Relaxed structures: Ga2AlN3

Biaxial strain was applied to Ga2AlN3 in the (0001) plane. Positive strain is tensile. The atoms and the rest of the lattice relaxed, so that the only stress is the imposed one.

Ga2AlN3 (P3m1), -1.5% biaxial strain in the (0001) plane, relaxed in PBEsol (VASP):
{"group": "P3m1", "cell": {"a": 3.111, "c": 15.483}, "sites": [["Al", "1a", 0, 0, 0.1643], ["Al", "1c", "2/3", "1/3", 0.0028], ["Ga", "1a", 0, 0, 0.4985], ["Ga", "1a", 0, 0, 0.8367], ["Ga", "1c", "2/3", "1/3", 0.3292], ["Ga", "1c", "2/3", "1/3", 0.6676], ["N", "1a", 0, 0, 0.042], ["N", "1a", 0, 0, 0.3727], ["N", "1a", 0, 0, 0.7109], ["N", "1c", "2/3", "1/3", 0.203], ["N", "1c", "2/3", "1/3", 0.5418], ["N", "1c", "2/3", "1/3", 0.8806]]}

Ga2AlN3 (P3m1), -0.75% biaxial strain in the (0001) plane, relaxed in PBEsol (VASP):
{"group": "P3m1", "cell": {"a": 3.135, "c": 15.425}, "sites": [["Al", "1a", 0, 0, 0.1645], ["Al", "1c", "2/3", "1/3", 0.0031], ["Ga", "1a", 0, 0, 0.4989], ["Ga", "1a", 0, 0, 0.8371], ["Ga", "1c", "2/3", "1/3", 0.3295], ["Ga", "1c", "2/3", "1/3", 0.668], ["N", "1a", 0, 0, 0.0417], ["N", "1a", 0, 0, 0.3723], ["N", "1a", 0, 0, 0.7106], ["N", "1c", "2/3", "1/3", 0.2026], ["N", "1c", "2/3", "1/3", 0.5414], ["N", "1c", "2/3", "1/3", 0.8803]]}

Ga2AlN3 (P3m1), +0.75% biaxial strain in the (0001) plane, relaxed in PBEsol (VASP):
{"group": "P3m1", "cell": {"a": 3.182, "c": 15.308}, "sites": [["Al", "1a", 0, 0, 0.1651], ["Al", "1c", "2/3", "1/3", 0.0038], ["Ga", "1a", 0, 0, 0.4995], ["Ga", "1a", 0, 0, 0.8378], ["Ga", "1c", "2/3", "1/3", 0.3301], ["Ga", "1c", "2/3", "1/3", 0.6687], ["N", "1a", 0, 0, 0.0411], ["N", "1a", 0, 0, 0.3716], ["N", "1a", 0, 0, 0.7099], ["N", "1c", "2/3", "1/3", 0.2019], ["N", "1c", "2/3", "1/3", 0.5407], ["N", "1c", "2/3", "1/3", 0.8797]]}

Ga2AlN3 (P3m1), +1.5% biaxial strain in the (0001) plane, relaxed in PBEsol (VASP):
{"group": "P3m1", "cell": {"a": 3.206, "c": 15.249}, "sites": [["Al", "1a", 0, 0, 0.1653], ["Al", "1c", "2/3", "1/3", 0.0041], ["Ga", "1a", 0, 0, 0.4999], ["Ga", "1a", 0, 0, 0.8382], ["Ga", "1c", "2/3", "1/3", 0.3304], ["Ga", "1c", "2/3", "1/3", 0.6691], ["N", "1a", 0, 0, 0.0408], ["N", "1a", 0, 0, 0.3712], ["N", "1a", 0, 0, 0.7096], ["N", "1c", "2/3", "1/3", 0.2016], ["N", "1c", "2/3", "1/3", 0.5404], ["N", "1c", "2/3", "1/3", 0.8794]]}

Ga2AlN3 (P3m1), +1.5% biaxial strain in the (0001) plane, other dimensions held, relaxed in PBEsol (VASP):
{"group": "P3m1", "cell": {"a": 3.206, "c": 15.367}, "sites": [["Al", "1a", 0, 0, 0.1651], ["Al", "1c", "2/3", "1/3", 0.0038], ["Ga", "1a", 0, 0, 0.4996], ["Ga", "1a", 0, 0, 0.8379], ["Ga", "1c", "2/3", "1/3", 0.3303], ["Ga", "1c", "2/3", "1/3", 0.6688], ["N", "1a", 0, 0, 0.0411], ["N", "1a", 0, 0, 0.3715], ["N", "1a", 0, 0, 0.7098], ["N", "1c", "2/3", "1/3", 0.2019], ["N", "1c", "2/3", "1/3", 0.5406], ["N", "1c", "2/3", "1/3", 0.8796]]}
